Relaxed structures: Ga4As3Bi

The amount of Ge in Ga4As3Bi was varied, by putting it in place of one As atom (site 1 of 2) in cells of 64, 32 and 16 atoms. In each cell the atoms and the lattice relaxed.

Ga4As3Bi (Amm2), relaxed in r2SCAN+D3(BJ):
{"group": "Amm2", "cell": {"a": 4.103, "b": 8.228, "c": 11.637}, "sites": [["As", "2b", 0.5, 0, 0.6405], ["As", "4d", 0, 0.2495, 0.3896], ["Bi", "2b", 0.5, 0, 0.1403], ["Ga", "2a", 0, 0, 0.0005], ["Ga", "2a", 0, 0, 0.5162], ["Ga", "4e", 0.5, 0.2371, 0.7706]]}

Ga4As3Bi (Amm2), relaxed in HSE06:
{"group": "Amm2", "cell": {"a": 4.136, "b": 8.285, "c": 11.72}, "sites": [["As", "2b", 0.5, 0, 0.6407], ["As", "4d", 0, 0.2497, 0.3895], ["Bi", "2b", 0.5, 0, 0.14], ["Ga", "2a", 0, 0, 0.0007], ["Ga", "2a", 0, 0, 0.5164], ["Ga", "4e", 0.5, 0.2375, 0.7705]]}

Ge substituting for As (site 1 of 2) in Ga4As3Bi (Amm2), 4.17% Ge, relaxed in r2SCAN:
{"group": "Cmm2", "cell": {"a": 16.32, "b": 16.581, "c": 11.795}, "sites": [["As", "2a", 0, 0, 0.3595], ["As", "4c", 0.25, 0.25, 0.8594], ["As", "4d", 0.2498, 0, 0.3599], ["As", "4e", 0, 0.2501, 0.8593], ["As", "8f", 0.1247, 0.3741, 0.1099], ["As", "8f", 0.125, 0.1254, 0.1102], ["As", "8f", 0.125, 0.1247, 0.61], ["As", "8f", 0.1255, 0.3756, 0.6102], ["Bi", "2a", 0, 0, 0.8585], ["Bi", "2b", 0, 0.5, 0.8582], ["Bi", "4c", 0.25, 0.25, 0.3585], ["Bi", "4d", 0.2498, 0.5, 0.8576], ["Bi", "4e", 0, 0.2507, 0.3558], ["Ga", "4d", 0.1222, 0.5, 0.4807], ["Ga", "4d", 0.1251, 0, 0.483], ["Ga", "4d", 0.1252, 0.5, 0.0025], ["Ga", "4d", 0.1254, 0, 0.002], ["Ga", "4e", 0, 0.1178, 0.2307], ["Ga", "4e", 0, 0.1321, 0.7299], ["Ga", "4e", 0, 0.3679, 0.7292], ["Ga", "4e", 0, 0.3853, 0.231], ["Ga", "8f", 0.1241, 0.2502, 0.5021], ["Ga", "8f", 0.1253, 0.2503, 0.9837], ["Ga", "8f", 0.2497, 0.3675, 0.7298], ["Ga", "8f", 0.2498, 0.3823, 0.2299], ["Ge", "2b", 0, 0.5, 0.3592]]}

Ge substituting for As (site 1 of 2) in Ga4As3Bi (Amm2), 4.17% Ge, relaxed in PBEsol:
{"group": "Cmm2", "cell": {"a": 16.278, "b": 16.546, "c": 11.773}, "sites": [["As", "2a", 0, 0, 0.3597], ["As", "4c", 0.25, 0.25, 0.8595], ["As", "4d", 0.2499, 0, 0.3601], ["As", "4e", 0, 0.2501, 0.8594], ["As", "8f", 0.1247, 0.3738, 0.11], ["As", "8f", 0.125, 0.1256, 0.1102], ["As", "8f", 0.125, 0.1244, 0.61], ["As", "8f", 0.1255, 0.3759, 0.6101], ["Bi", "2a", 0, 0, 0.8586], ["Bi", "2b", 0, 0.5, 0.8583], ["Bi", "4c", 0.25, 0.25, 0.3585], ["Bi", "4d", 0.2498, 0.5, 0.8573], ["Bi", "4e", 0, 0.2509, 0.3554], ["Ga", "4d", 0.1224, 0.5, 0.481], ["Ga", "4d", 0.1251, 0, 0.483], ["Ga", "4d", 0.1252, 0.5, 0.0026], ["Ga", "4d", 0.1256, 0, 0.0021], ["Ga", "4e", 0, 0.1177, 0.2307], ["Ga", "4e", 0, 0.1321, 0.7299], ["Ga", "4e", 0, 0.3679, 0.7292], ["Ga", "4e", 0, 0.3855, 0.2306], ["Ga", "8f", 0.124, 0.2503, 0.5021], ["Ga", "8f", 0.1253, 0.2503, 0.9837], ["Ga", "8f", 0.2497, 0.3673, 0.7297], ["Ga", "8f", 0.2498, 0.3823, 0.2299], ["Ge", "2b", 0, 0.5, 0.3595]]}

Ge substituting for As (site 1 of 2) in Ga4As3Bi (Amm2), 4.17% Ge, relaxed in HSE06:
{"group": "Cmm2", "cell": {"a": 16.33, "b": 16.603, "c": 11.799}, "sites": [["As", "2a", 0, 0, 0.359], ["As", "4c", 0.25, 0.25, 0.859], ["As", "4d", 0.2498, 0, 0.3595], ["As", "4e", 0, 0.25, 0.859], ["As", "8f", 0.1247, 0.3739, 0.1098], ["As", "8f", 0.1249, 0.1254, 0.11], ["As", "8f", 0.1251, 0.1245, 0.61], ["As", "8f", 0.1255, 0.3757, 0.6101], ["Bi", "2a", 0, 0, 0.8586], ["Bi", "2b", 0, 0.5, 0.8582], ["Bi", "4c", 0.25, 0.25, 0.3585], ["Bi", "4d", 0.2497, 0.5, 0.8576], ["Bi", "4e", 0, 0.2505, 0.3557], ["Ga", "4d", 0.1221, 0.5, 0.4806], ["Ga", "4d", 0.1251, 0, 0.4828], ["Ga", "4d", 0.1251, 0.5, 0.0028], ["Ga", "4d", 0.1255, 0, 0.002], ["Ga", "4e", 0, 0.1181, 0.231], ["Ga", "4e", 0, 0.1316, 0.7302], ["Ga", "4e", 0, 0.3682, 0.7295], ["Ga", "4e", 0, 0.3848, 0.2315], ["Ga", "8f", 0.124, 0.2502, 0.5023], ["Ga", "8f", 0.1253, 0.2504, 0.9836], ["Ga", "8f", 0.2496, 0.3678, 0.7301], ["Ga", "8f", 0.2498, 0.3819, 0.2301], ["Ge", "2b", 0, 0.5, 0.3585]]}

Ge substituting for As (site 1 of 2) in Ga4As3Bi (Amm2), 8.33% Ge, relaxed in r2SCAN:
32
Lattice="-0.0119 8.2691 0 8.1941 4.1228 -5.8644 -8.1941 -4.1228 -5.8644" pbc="T T T"
Ga -0.018 4.134 -11.518
Bi -2.066 0.003 -10.072
As -2.066 4.137 -10.095
As 2.044 4.132 -10.086
Bi 2.038 8.266 -10.078
Ga -2.061 2.199 -8.56
Ga 2.044 2.185 -8.55
Ga -2.061 6.076 -8.561
Ga 2.044 6.079 -8.55
As -4.099 -2.043 -7.152
As -4.106 2.054 -7.153
As -0.013 2.057 -7.168
As -0.019 6.212 -7.169
As 4.101 6.206 -7.168
As 4.095 10.321 -7.169
Ga -4.095 4.141 -5.878
Ga 0.017 4.135 -5.885
Ga 4.071 4.128 -5.885
Ga -4.088 0.006 -5.653
Ga 0.03 8.269 -5.65
Ga 4.046 8.263 -5.65
As -2.04 0.003 -4.231
Bi -2.04 4.137 -4.208
Bi 2.044 4.132 -4.174
Ge 2.038 8.266 -4.236
Ga -2.045 1.942 -2.696
Ga 2.051 1.892 -2.691
Ga -2.057 6.333 -2.697
Ga 2.037 6.371 -2.691
As 0 2.086 -1.288
As -0.007 6.183 -1.288
Ga -0.011 0 -0.013

Ge substituting for As (site 1 of 2) in Ga4As3Bi (Amm2), 8.33% Ge, relaxed in PBEsol:
32
Lattice="-0.0193 8.2682 0 8.1666 4.115 -5.8624 -8.1666 -4.115 -5.8624" pbc="T T T"
Ga -0.02 4.134 -11.512
Bi -2.064 0.005 -10.061
As -2.065 4.138 -10.095
As 2.034 4.129 -10.083
Bi 2.025 8.263 -10.068
Ga -2.061 2.208 -8.557
Ga -2.061 6.07 -8.558
Ga 2.035 2.188 -8.546
Ga 2.034 6.07 -8.546
As -0.016 2.052 -7.165
As -0.025 6.216 -7.166
As 4.085 6.207 -7.165
As 4.075 10.311 -7.166
As -4.086 -2.034 -7.148
As -4.097 2.054 -7.148
Ga -4.083 4.144 -5.883
Ga 0.019 4.134 -5.892
Ga 4.05 4.124 -5.892
Ga 0.018 8.268 -5.654
Ga 4.031 8.259 -5.654
Ga -4.078 0.01 -5.65
As -2.032 0.006 -4.233
Bi -2.033 4.139 -4.198
Bi 2.034 4.129 -4.159
Ge 2.025 8.263 -4.243
Ga -2.037 1.936 -2.694
Ga 2.045 1.879 -2.686
Ga -2.056 6.342 -2.696
Ga 2.024 6.379 -2.686
As 0 2.09 -1.286
As -0.011 6.178 -1.285
Ga -0.014 0 -0.02

Ge substituting for As (site 1 of 2) in Ga4As3Bi (Amm2), 16.7% Ge, relaxed in r2SCAN:
16
Lattice="8.1248 0 0 0 -8.2708 0 4.0624 4.1354 -5.9184" pbc="T T T"
Ga 4.022 0 -5.686
Ga 8.166 0 -5.686
As 6.094 0 -4.273
Ge 10.156 0 -4.283
Bi 6.094 -4.135 -4.243
Bi 10.156 -4.135 -4.176
Ga 6.094 -6.34 -2.718
Ga 2.031 -1.865 -2.726
Ga 6.094 -1.931 -2.718
Ga 2.031 1.865 -2.726
As 4.052 -6.177 -1.305
As 8.135 -6.177 -1.305
As 4.052 -2.094 -1.305
As 8.135 -2.094 -1.305
Ga 4.094 0 -0.052
Ga 8.093 0 -0.052

Ge substituting for As (site 1 of 2) in Ga4As3Bi (Amm2), 16.7% Ge, relaxed in PBEsol:
16
Lattice="8.1015 -0.0002 0 0.0002 -8.2585 0 4.0507 4.1292 -5.9088" pbc="T T T"
Ga 4.015 0 -5.681
Ga 8.137 0 -5.681
As 6.076 0 -4.268
Ge 10.127 0 -4.284
Bi 6.076 -4.129 -4.237
Bi 10.127 -4.13 -4.155
Ga 6.076 -6.332 -2.714
Ga 2.025 -1.853 -2.718
Ga 6.076 -1.927 -2.714
Ga 2.025 1.853 -2.718
As 4.04 -6.162 -1.302
As 8.112 -6.162 -1.302
As 4.04 -2.097 -1.302
As 8.112 -2.097 -1.302
Ga 4.089 0 -0.053
Ga 8.063 0 -0.053

Ge substituting for As (site 1 of 2) in Ga4As3Bi (Amm2), 16.7% Ge, relaxed in r2SCAN+D3(BJ):
16
Lattice="8.0804 0 0 0 -8.2288 0 4.0402 4.1144 -5.8878" pbc="T T T"
Ga 4.001 0 -5.658
Ga 8.12 0 -5.658
As 6.06 0 -4.252
Ge 10.1 0 -4.262
Bi 6.06 -4.114 -4.221
Bi 10.1 -4.114 -4.15
Ga 6.06 -6.308 -2.704
Ga 2.02 -1.854 -2.711
Ga 6.06 -1.921 -2.704
Ga 2.02 1.854 -2.711
As 4.03 -6.142 -1.298
As 8.091 -6.142 -1.298
As 4.03 -2.087 -1.298
As 8.091 -2.087 -1.298
Ga 4.073 0 -0.053
Ga 8.047 0 -0.053

Ge substituting for As (site 1 of 2) in Ga4As3Bi (Amm2), 16.7% Ge, relaxed in HSE06:
16
Lattice="8.1427 0 0 0 -8.2566 0 4.0714 4.1283 -5.9533" pbc="T T T"
Ga 4.036 0 -5.718
Ga 8.178 0 -5.718
Bi 6.107 -4.128 -4.269
As 6.107 0 -4.293
Ge 10.178 0 -4.317
Bi 10.178 -4.128 -4.205
Ga 6.107 -6.324 -2.733
Ga 2.036 -1.862 -2.733
Ga 6.107 -1.933 -2.733
Ga 2.036 1.862 -2.733
As 4.06 -6.162 -1.315
As 8.154 -6.162 -1.315
As 4.06 -2.095 -1.315
As 8.154 -2.095 -1.315
Ga 4.103 0 -0.054
Ga 8.111 0 -0.054
